Crystal record: LiAuCu (Imma)

LiAuCu was modelled from MgAuCu (Imma; itself made from MgCu2 by substitution) by replacing Mg by Li.

How was it computed?
PBE: plane-wave DFT (GPAW), gave the structure
PET-MAD-S 1.6: machine-learned potential, relaxed for itself

Computing times, on virtual CPUs of a shared server
Method | k-points | One run
PBE (GPAW) | 9×9×9 | 2.8 min on 2 CPUs
PET-MAD-S 1.6 | n/a | under 1 s on 1 CPU
One run is the wall time to compute the 6-atom cell from scratch, at fixed geometry with those k-points, plus any analysis of its bands, orbitals and charges, which differs between methods.

The density of states is a broadened average over interpolated bands, and can be 20% or more from the value at the Fermi level itself.

Where are the atoms?
The crystal is orthorhombic (Imma). Its primitive cell in JSON:
{"lattice_angstrom": [[-2.4683, 2.7722, 3.6447], [2.4683, -2.7722, 3.6447], [2.4683, 2.7722, -3.6447]], "species": ["Li", "Li", "Cu", "Cu", "Au", "Au"], "fractional": [[0.8738, 0.6238, 0.25], [0.1262, 0.3762, 0.75], [0.5, 0.0, 0.0], [0.5, 0.5, 0.5], [0.5, 0.0, 0.5], [0.0, 0.0, 0.0]]}

What does the calculation predict?
Property | PBE | PET-MAD-S 1.6
Formation energy (eV/atom) | −0.275 | −0.260
Volume per atom (Å³) | 16.63 | 15.89
Bulk modulus (GPa) | n/a | 78
Density of states at E_F (states/eV per atom) | 0.30 | n/a

It has no band gap in PBE.

What is known of its stability?
At 0 K, PET-MAD-S 1.6 finds no imaginary vibration in a supercell of 48 atoms.